Relaxed structures: CsPbCl3

In CsPbCl3, a fraction x of the Pb atoms was replaced by Sr. Every composition used one cell of 15 atoms with 3 of these sites, and the atoms and the lattice relaxed.

Cs3SrPb2Cl9 (P-3m1), unstable to distortion according to a learned potential, relaxed in PBEsol:
{"group": "P-3m1", "cell": {"a": 7.949, "c": 9.738}, "sites": [["Cl", "3f", 0, 0.5, 0.5], ["Cl", "6i", 0.1658, 0.3316, 0.833], ["Cs", "1b", 0, 0, 0.5], ["Cs", "2d", "1/3", "2/3", 0.1727], ["Pb", "2d", "1/3", "2/3", 0.6674], ["Sr", "1a", 0, 0, 0]]}

Cs3Sr2PbCl9 (P-3m1), unstable to distortion according to a learned potential, relaxed in PBEsol:
{"group": "P-3m1", "cell": {"a": 7.944, "c": 9.732}, "sites": [["Cl", "3e", 0, 0.5, 0], ["Cl", "6i", 0.1678, 0.3356, 0.3336], ["Cs", "1a", 0, 0, 0], ["Cs", "2d", "1/3", "2/3", 0.6594], ["Pb", "1b", 0, 0, 0.5], ["Sr", "2d", "1/3", "2/3", 0.1647]]}
